Relaxed structures: RuCoSi4

Hydrostatic pressure was applied to RuCoSi4. The atoms and the lattice relaxed at each pressure.

RuCoSi4 (R-3m), at 3 GPa, relaxed in PBE (VASP):
{"group": "R-3m", "cell": {"a": 3.734, "c": 20.469}, "sites": [["Co", "3b", 0, 0, 0.5], ["Ru", "3a", 0, 0, 0], ["Si", "6c", 0, 0, 0.1247], ["Si", "6c", 0, 0, 0.3896]]}

RuCoSi4 (R-3m), at 6 GPa, relaxed in PBE (VASP):
{"group": "R-3m", "cell": {"a": 3.712, "c": 20.392}, "sites": [["Co", "3b", 0, 0, 0.5], ["Ru", "3a", 0, 0, 0], ["Si", "6c", 0, 0, 0.1247], ["Si", "6c", 0, 0, 0.3897]]}

RuCoSi4 (R-3m), at 12 GPa, relaxed in PBE (VASP):
{"group": "R-3m", "cell": {"a": 3.673, "c": 20.24}, "sites": [["Co", "3b", 0, 0, 0.5], ["Ru", "3a", 0, 0, 0], ["Si", "6c", 0, 0, 0.1247], ["Si", "6c", 0, 0, 0.3898]]}
